Trigonal Ba2CaZr3O9 from first principles

Ba2CaZr3O9 was modelled from Ba2SrTi3O9 (P-3m1; itself made from BaTiO3 by substitution) by replacing Sr by Ca, then replacing Ti by Zr.

Structure relaxed by r2SCAN in our DFT code. Also run on that structure: the hybrid HSE06 (our DFT code). Relaxed separately: PBEsol (our DFT code) and the machine-learned potential SevenNet-0.

Computing times, on virtual CPUs of a shared Intel Xeon (Granite Rapids) server
Method | k-points | One run
r2SCAN (our DFT code) | 6×6×5 | 52 s on 1 CPU
r2SCAN (VASP) | 6×6×5 | not given
PBEsol (our DFT code) | 6×6×5 | 37 s on 1 CPU
SCAN (VASP) | 6×6×5 | not given
HSE06 (our DFT code) | 4×4×3 | 2.6 min on 2 CPUs
SevenNet-0 | n/a | under 1 s on 1 CPU
One run is the wall time to compute the 15-atom cell from scratch, at fixed geometry with those k-points, plus any analysis of its bands, orbitals and charges, which differs between methods.

A machine-learned potential finds that this structure, once disturbed, distorts and gains at least 21 meV per atom.

{"space_group": "P-3m1 (No. 164)", "abc_angstrom": [5.908, 5.908, 7.221], "angles": [90, 90, 120], "sites": [["O", "6i", 0.1647, 0.3295, 0.3289], ["O", "3e", 0, 0.5, 0], ["Zr", "2d", 0.3333, 0.6667, 0.1656], ["Zr", "1b", 0, 0, 0.5], ["Ca", "1a", 0, 0, 0], ["Ba", "2d", 0.6667, 0.3333, 0.3295]]}

Zr has 6 O at 2.08 to 2.09 Å.

Method | Band gap (eV) | Formation energy (eV/atom) | Volume per atom (Å³) | Harmonic-mean electron mass (m_e)
r2SCAN | 3.77 | −3.529 | 14.55 | 0.519
HSE06 | 4.73 | n/a | n/a | n/a
PBEsol | 3.20 | −3.313 | 14.33 | 0.489
SevenNet-0 | n/a | −3.208 | 15.08 | n/a

In r2SCAN the gap is indirect; the valence edge is mainly O p; the conduction edge is mainly Zr d.

At 0 K, SevenNet-0 finds it unstable, with imaginary vibration at the zone centre (down to 148i cm⁻¹).